Crystal record: Mg2Cu3SbO6 (R-3c)

The starting structure is a calculated one from the Open Quantum Materials Database.

Structure relaxed by r2SCAN in the program VASP. Also run on that structure: the hybrid HSE06 (VASP). Relaxed separately: PBEsol (Quantum ESPRESSO).

Computing times, on virtual CPUs of a shared Intel Xeon server
Method | k-points | One run
r2SCAN (VASP) | 5×5×5 | not given
PBEsol (Quantum ESPRESSO) | 5×5×5 | 3.7 min on 16 CPUs
LAK (VASP) | 5×5×5 | not given
N12-SX (VASP) | 3×3×3 | not given
HSE06 (VASP) | 3×3×3 | not given
One run is the wall time to compute the 24-atom cell from scratch, at fixed geometry with those k-points, plus any analysis of its bands, orbitals and charges, which differs between methods.

Spin-orbit coupling is left out of the properties listed below, though the crystal holds Sb.

data_Mg2Cu3SbO6
_symmetry_space_group_name_H-M 'R-3c'
_symmetry_Int_Tables_number 167
_cell_length_a 5.341
_cell_length_b 5.341
_cell_length_c 34.456
_cell_angle_alpha 90
_cell_angle_beta 90
_cell_angle_gamma 120
loop_
_atom_site_label
_atom_site_fract_x
_atom_site_fract_y
_atom_site_fract_z
O1 0.001 0.321 0.0298
Mg1 0 0 0.167
Cu1 0 0.6527 0.25
Sb1 0 0 0

Mg has 6 O at 2.08 to 2.09 Å; Sb has 6 O at 2.00 Å.

At 0 K, the machine-learned potential MACE-MPA-0+D3(BJ) finds no imaginary vibration at the zone centre.

Property | Method and value
Band gap (eV) | r2SCAN gives 1.42, HSE06 gives 2.50, PBEsol gives 1.06
Formation energy (eV/atom) | r2SCAN gives −1.755, PBEsol gives −1.557
Volume per atom (Å³) | r2SCAN gives 11.82, PBEsol gives 11.88
Harmonic-mean electron mass (m_e) | r2SCAN gives 0.651

In r2SCAN the gap is direct; the valence edge is mainly Cu d.

The measured lattice constant a is 5.344 Å (Nagarajan et al., 2002), while r2SCAN gives 5.341 Å. The measured lattice constant c is 34.327 Å (Nagarajan et al., 2002), while r2SCAN gives 34.456 Å. The measured volume per atom is 11.79 Å³ (Nagarajan et al., 2002), while r2SCAN gives 11.82 Å³.